Relaxed structures: ScAlN2

One point defect at a time was put into ScAlN2: Sc vacancy; Sc interstitial. The perfect cell has 36 atoms. Its lattice was held, and the atoms relaxed.

A neutral Sc vacancy in ScAlN2 (P3m1), 36-atom cell, spin-polarized, relaxed in LDA:
{"group": "R3m", "cell": {"a": 9.916, "c": 15.101}, "sites": [["Al", "9b", 0.1072, 0.2143, 0.725], ["Al", "9b", 0.1081, 0.5541, 0.7224], ["Al", "9b", 0.1106, 0.5553, 0.0581], ["N", "3a", 0, 0, 0.0827], ["N", "3a", 0, 0, 0.4097], ["N", "3a", 0, 0, 0.7622], ["N", "9b", 0.1065, 0.5532, 0.5992], ["N", "9b", 0.1072, 0.2145, 0.6017], ["N", "9b", 0.1096, 0.2192, 0.2669], ["N", "18c", 0.0007, 0.3336, 0.4202], ["Sc", "3a", 0, 0, 0.2235], ["Sc", "3a", 0, 0, 0.9006], ["Sc", "18c", 0.0055, 0.3375, 0.2281]]}

A neutral Sc interstitial in ScAlN2 (P3m1), 36-atom cell, spin-polarized, relaxed in LDA:
37
Lattice="-4.9579 -2.8625 5.0335 0 5.7249 5.0335 -4.9579 2.8625 -5.0335" pbc="T T T"
Al -4.916 2.83 -2.534
N -4.914 2.822 -0.667
Sc -1.605 0.989 -0.215
Sc -8.24 0.925 -0.124
Sc -4.889 0.885 -0.115
Sc -3.227 3.811 -0.079
Sc -4.9 6.647 -0.124
Sc -6.569 3.787 -0.036
N -1.624 0.708 1.897
N -8.227 0.906 2.021
N -4.893 0.886 1.969
N -3.225 3.738 2.01
N -6.617 3.8 2.029
N -5.039 6.698 1.983
Al -4.917 2.821 2.397
Al -3.481 5.927 2.429
Al -3.238 0.026 2.548
Al -6.601 0.084 2.522
Al -1.63 2.386 2.458
Al -8.237 2.757 2.525
Al -6.58 5.686 2.546
Sc -1.412 4.695 2.757
N -4.896 2.843 4.179
N -3.216 5.632 4.228
N -1.639 2.829 4.272
N -3.281 0.016 4.409
N -6.501 0.063 4.384
N -8.191 2.866 4.405
N -6.565 5.67 4.404
Sc -6.482 3.722 5.046
Sc -3.317 3.741 4.95
Sc -4.913 1.055 5.142
N -5.007 0.41 7.14
N -3.042 3.968 7.104
N -6.782 3.978 7.209
Al -4.733 3.43 7.331
N -4.943 2.828 9.118
